Computed properties of Zr3NbIn2C2 (P3m1)

This crystal was derived from Zr3VIn2C2 (P3m1) by replacing V by Nb.

Structure relaxed by r2SCAN in a DFT program. Relaxed separately: PBEsol and the machine-learned potential SevenNet-l3i5.

Computing times, on virtual CPUs of a shared AMD EPYC server
Method | k-points | One run
r2SCAN | 14×14×3 | 92 s on 1 CPU
PBEsol | 14×14×3 | 58 s on 1 CPU
r2SCAN+rVV10 | 14×14×3 | 59 s on 1 CPU
SevenNet-l3i5 | n/a | under 1 s on 1 CPU
PBEsol+DMFT (w2dynamics) | 12×12×2 | not given
One run is the wall time to compute the 8-atom cell from scratch, at fixed geometry with those k-points, plus any analysis of its bands, orbitals and charges, which differs between methods. DMFT's k-points and times are for primitive cells, which can have fewer atoms, and one run covers its bands and all the iterations of its loop.

The formation energy's elemental references include diamond-cubic C. The density of states is a broadened average over interpolated bands, and can be 20% or more from the value at the Fermi level itself.

The crystal is trigonal, P3m1 (No. 156), with a = 3.315 Å, c = 14.872 Å. Its sites are C 1c (2/3, 1/3, 0.4317), 1c (2/3, 1/3, 0.9229); Nb 1b (1/3, 2/3, 0.8465); Zr 1a (0, 0, 0.0078), 1a (0, 0, 0.3480), 1b (1/3, 2/3, 0.5162); In 1a (0, 0, 0.6856), 1b (1/3, 2/3, 0.1779).

At 0 K, PBEsol finds no imaginary vibration at the zone centre.

Formation energy (eV/atom): r2SCAN gives −0.781, PBEsol gives −0.716, SevenNet-l3i5 gives −0.664
Volume per atom (Å³): r2SCAN gives 17.69, PBEsol gives 17.24, SevenNet-l3i5 gives 17.97
Bulk modulus (GPa): r2SCAN gives 132, PBEsol gives 134, SevenNet-l3i5 gives 118
Density of states at E_F (states/eV per atom): r2SCAN gives 0.34, PBEsol gives 0.35
Shear modulus (GPa): r2SCAN gives 86, PBEsol gives 85, SevenNet-l3i5 gives 54
Debye temperature from elasticity (K): r2SCAN gives 436, PBEsol gives 432, SevenNet-l3i5 gives 347
Highest phonon at Γ (cm⁻¹): PBEsol gives 599, SevenNet-l3i5 gives 570

It has no band gap in r2SCAN, and the states at the Fermi level are mainly Zr d and Nb d. Dynamical mean-field theory (PBEsol+DMFT in w2dynamics; U = 3 eV and J = 0.48 eV on Nb d) describes the paramagnet at 600 K. Such results depend on U and J. The paramagnet is a Fermi liquid. It has a mass enhancement of 1.0 and no large unscreened d moment.